Relaxed structures: W4Mo

In W4Mo, every Mo atom was replaced by Ti or Nb. Each began in the structure of W4Mo, and the atoms and the lattice relaxed within its symmetry.

W4Mo (R-3m), relaxed in PBEsol (VASP):
{"group": "R-3m", "cell": {"a": 4.457, "c": 13.642}, "sites": [["Mo", "3a", 0, 0, 0], ["W", "6c", 0, 0, 0.1999], ["W", "6c", 0, 0, 0.3999]]}

W4Nb (R-3m), relaxed in PBEsol (VASP):
{"group": "R-3m", "cell": {"a": 4.489, "c": 13.752}, "sites": [["Nb", "3a", 0, 0, 0], ["W", "6c", 0, 0, 0.2011], ["W", "6c", 0, 0, 0.4007]]}
